Cubic CsKTeCl6 from first principles

This crystal was derived from Cs2TeCl6 (Fm-3m) by replacing 50% of the Cs by K in an ordered pattern.

The geometry is from PBE (Quantum ESPRESSO, 45 Ry cutoff) under symmetry constraints. Single-point runs followed with G0W0@PBEsol (VASP). Values from the machine-learned potential PET-OMAD-S+D3(BJ) follow a separate relaxation.

Computing times, on virtual CPUs of a shared server
Method | k-points | One run
PBE (Quantum ESPRESSO) | 5×5×5 | 6.4 min on 1 CPU
rSCAN (GPAW) | 5×5×5 | not given
HSE06 (VASP) | 3×3×3 | not given
G0W0@PBEsol (VASP) | 2×2×2 | not given
PET-OMAD-S+D3(BJ) | n/a | under 1 s on 1 CPU
One run is the wall time to compute the 9-atom cell from scratch, at fixed geometry with those k-points, plus any analysis of its bands, orbitals and charges, which differs between methods.

The G0W0@PBEsol gap is rough, as its k-mesh is coarse. Spin-orbit coupling is left out of the properties listed below, though the crystal holds Te.

The crystal is cubic (F-43m). Its primitive cell in POSCAR format:
CsKTeCl6
1.0
0 5.3104 5.3104
5.3104 0 5.3104
5.3104 5.3104 0
Cl Te K Cs
6 1 1 1
Direct
0.7574 0.7574 0.2426
0.7574 0.2426 0.7574
0.2426 0.7574 0.2426
0.2426 0.2426 0.7574
0.2426 0.7574 0.7574
0.7574 0.2426 0.2426
0 0 0
0.75 0.75 0.75
0.25 0.25 0.25

Te has 6 Cl at 2.58 Å.

Method | Band gap (eV) | Formation energy (eV/atom) | Volume per atom (Å³) | Bulk modulus (GPa)
PBE | 2.66 | −1.315 | 33.28 | n/a
G0W0@PBEsol | 4.36 | n/a | n/a | n/a
PET-OMAD-S+D3(BJ) | n/a | −1.435 | 27.81 | 17

In PBE the gap is indirect; the valence edge is mainly Cl p; the conduction edge is mainly Te p and Cl p.

At 0 K, PBE finds it unstable, with imaginary vibration at the zone centre (down to 31i cm⁻¹), though revPBE+D3 in the program GPAW finds no imaginary vibration at the zone centre.